Relaxed structures: WP2

One point defect at a time was put into WP2: P vacancy (6-fold site); P interstitial; C interstitial. The perfect cell has 36 atoms. Its lattice was held, and the atoms relaxed.

A neutral P vacancy (6-fold site) in WP2 (C2/m), 36-atom cell, relaxed in r2SCAN:
35
Lattice="-0.5867 4.7845 -6.5208 -0.5867 -4.7845 -6.5208 -8.4823 0 0.0004" pbc="T T T"
P -6.636 0 -12.379
W -9.02 0 -11.734
P -3.964 0 -9.953
P -8.398 -1.551 -9.919
P -8.398 1.551 -9.919
P -6.182 -1.564 -9.618
P -6.182 1.564 -9.618
W -5.419 -3.192 -7.875
W -5.436 0 -7.86
W -5.419 3.192 -7.875
W -1.156 -1.648 -7.8
W -1.156 1.648 -7.8
P -7.865 -3.213 -7.159
P -3.614 -1.607 -7.182
P -7.879 0 -7.195
P -3.614 1.607 -7.182
P -7.865 3.213 -7.159
P -1.779 -3.218 -5.862
P -6.029 -1.603 -5.864
P -1.779 0 -5.933
P -6.029 1.603 -5.864
P -1.779 3.218 -5.862
W -4.253 -3.204 -5.176
W -8.46 -1.613 -5.171
W -4.224 0 -5.195
W -8.46 1.613 -5.171
W -4.253 3.204 -5.176
P -3.501 -1.609 -3.442
P -7.745 0 -3.45
P -3.501 1.609 -3.442
P -1.333 -1.663 -3.087
P -5.574 0 -3.107
P -1.333 1.663 -3.087
W -0.611 0 -1.355
P -3.043 0 -0.65

A neutral P vacancy (6-fold site) in WP2 (C2/m), 36-atom cell, relaxed in PBEsol:
35
Lattice="-0.5878 4.7216 -6.5015 -0.5878 -4.7216 -6.5015 -8.4563 0 -0.0034" pbc="T T T"
P -6.636 0 -12.33
W -9.009 0 -11.697
P -8.374 -1.527 -9.888
P -3.916 0 -9.92
P -8.374 1.527 -9.888
P -6.161 -1.541 -9.599
P -6.161 1.541 -9.599
W -5.407 -3.147 -7.851
W -5.407 3.147 -7.851
W -1.157 -1.62 -7.783
W -5.416 0 -7.838
W -1.157 1.62 -7.783
P -7.832 -3.17 -7.15
P -3.592 -1.584 -7.169
P -7.841 0 -7.186
P -3.592 1.584 -7.169
P -7.832 3.17 -7.15
P -1.791 0 -5.897
P -1.796 -3.169 -5.841
P -6.029 -1.578 -5.843
P -6.029 1.578 -5.843
P -1.796 3.169 -5.841
W -4.242 -3.159 -5.167
W -8.442 -1.591 -5.16
W -4.217 0 -5.179
W -8.442 1.591 -5.16
W -4.242 3.159 -5.167
P -3.498 -1.588 -3.427
P -7.728 0 -3.433
P -3.498 1.588 -3.427
P -1.33 -1.641 -3.084
P -5.56 0 -3.101
P -1.33 1.641 -3.084
W -0.609 0 -1.352
P -3.022 0 -0.659

A neutral P interstitial in WP2 (C2/m), 36-atom cell, relaxed in r2SCAN:
37
Lattice="-0.5867 4.7845 -6.5208 -0.5867 -4.7845 -6.5208 -8.4823 0 0.0004" pbc="T T T"
P -6.549 0.04 -12.391
W -9.002 0.03 -11.677
P -3.985 0.057 -9.951
P -8.229 -1.552 -9.912
P -8.327 1.6 -9.908
P -6.051 -1.552 -9.629
P -1.846 0.034 -9.609
P -6.136 1.618 -9.58
W -5.317 -3.26 -7.894
W -5.317 0.156 -7.894
W -1.147 1.675 -7.856
W -5.376 3.233 -7.852
W -1.16 -1.552 -7.812
P -7.851 -3.236 -7.191
P -7.851 0.133 -7.191
P -7.817 3.233 -7.192
P -3.588 -1.552 -7.127
P -3.537 1.675 -7.134
P -6.383 -1.552 -6.725
P -1.744 -3.182 -5.908
P -1.744 0.078 -5.908
P -5.962 1.641 -5.87
P -1.721 3.233 -5.821
W -8.365 -1.552 -5.153
W -8.415 1.651 -5.156
W -4.161 3.233 -5.166
W -4.181 -3.168 -5.132
W -4.181 0.065 -5.132
P -5.944 -1.552 -4.749
P -3.41 -1.552 -3.391
P -7.74 0.081 -3.387
P -3.399 1.625 -3.43
P -1.293 -1.552 -3.095
P -5.549 0.063 -3.059
P -1.259 1.647 -3.088
W -0.56 0.006 -1.335
P -2.95 0.006 -0.613

A neutral P interstitial in WP2 (C2/m), 36-atom cell, relaxed in PBEsol:
37
Lattice="-0.5878 4.7216 -6.5015 -0.5878 -4.7216 -6.5015 -8.4563 0 -0.0034" pbc="T T T"
P -6.554 0.041 -12.347
W -8.982 0.029 -11.651
P -8.217 -1.531 -9.888
P -3.98 0.047 -9.929
P -8.31 1.575 -9.876
P -6.036 -1.531 -9.616
P -1.842 0.027 -9.586
P -6.112 1.589 -9.552
W -5.298 -3.184 -7.874
W -5.298 0.121 -7.874
W -1.141 -1.531 -7.791
W -1.149 1.648 -7.829
W -5.361 3.19 -7.828
P -7.812 -3.204 -7.202
P -7.812 0.141 -7.202
P -7.783 3.19 -7.191
P -3.549 -1.531 -7.106
P -3.521 1.65 -7.133
P -6.376 -1.531 -6.666
P -1.752 -3.13 -5.869
P -1.752 0.068 -5.869
P -5.966 1.618 -5.846
P -1.736 3.19 -5.798
W -4.157 3.19 -5.163
W -4.172 -3.118 -5.13
W -8.358 -1.531 -5.146
W -4.172 0.056 -5.13
W -8.394 1.63 -5.149
P -5.943 -1.531 -4.68
P -3.407 -1.531 -3.374
P -7.722 0.084 -3.374
P -3.392 1.612 -3.428
P -1.283 -1.531 -3.088
P -5.524 0.07 -3.051
P -1.254 1.632 -3.084
W -0.562 0.011 -1.328
P -2.933 0.009 -0.631

A neutral C interstitial in WP2 (C2/m), 36-atom cell, relaxed in r2SCAN:
37
Lattice="-0.5867 4.7845 -6.5208 -0.5867 -4.7845 -6.5208 -8.4823 0 0.0004" pbc="T T T"
P -6.653 0.044 -12.352
W -9.07 0.033 -11.637
P -8.355 -1.552 -9.887
P -4.109 0.079 -9.935
P -8.356 1.636 -9.887
P -6.224 -1.552 -9.599
P -1.931 0.071 -9.594
P -6.203 1.656 -9.574
W -5.468 -3.169 -7.86
W -5.468 0.066 -7.86
P -3.693 -1.552 -7.825
W -1.269 -1.552 -7.827
W -1.214 1.631 -7.816
W -5.445 3.233 -7.814
P -7.892 -3.189 -7.076
P -7.892 0.086 -7.076
P -3.661 1.614 -7.097
P -7.897 3.233 -7.132
C -3.174 -1.552 -6.186
P -6.046 -1.552 -5.898
P -1.831 -3.11 -5.8
P -1.831 0.006 -5.8
P -6.066 1.637 -5.831
P -1.807 3.233 -5.791
W -8.454 -1.552 -5.165
W -4.245 -3.127 -5.111
W -4.245 0.023 -5.111
W -8.483 1.648 -5.116
W -4.257 3.233 -5.119
P -7.769 0.045 -3.366
P -3.522 1.602 -3.414
P -3.511 -1.552 -3.315
P -1.345 -1.552 -3.05
P -5.616 0.025 -3.053
P -1.344 1.61 -3.074
W -0.627 0.05 -1.295
P -3.074 0.067 -0.576

A neutral C interstitial in WP2 (C2/m), 36-atom cell, relaxed in PBEsol:
37
Lattice="-0.5878 4.7216 -6.5015 -0.5878 -4.7216 -6.5015 -8.4563 0 -0.0034" pbc="T T T"
P -6.653 0.041 -12.301
W -9.048 0.031 -11.608
P -8.339 -1.531 -9.853
P -4.107 0.076 -9.9
P -8.338 1.617 -9.856
P -6.202 -1.531 -9.576
P -1.927 0.068 -9.569
P -6.185 1.637 -9.553
W -5.458 -3.129 -7.833
P -3.677 -1.531 -7.826
W -1.26 -1.531 -7.79
W -5.458 0.066 -7.833
W -1.213 1.613 -7.791
W -5.429 3.19 -7.789
P -7.861 -3.143 -7.074
P -7.861 0.08 -7.074
P -3.637 1.592 -7.091
P -7.861 3.19 -7.124
C -3.158 -1.531 -6.173
P -6.043 -1.531 -5.877
P -1.835 -3.074 -5.768
P -1.835 0.011 -5.768
P -6.065 1.617 -5.8
P -1.819 3.19 -5.767
W -4.238 -3.085 -5.105
W -8.433 -1.531 -5.149
W -4.238 0.022 -5.105
W -8.46 1.627 -5.107
W -4.248 3.19 -5.108
P -7.75 0.042 -3.355
P -3.519 1.583 -3.398
P -3.507 -1.531 -3.308
P -5.597 0.022 -3.051
P -1.339 1.591 -3.067
P -1.339 -1.531 -3.049
W -0.625 0.046 -1.29
P -3.05 0.067 -0.589
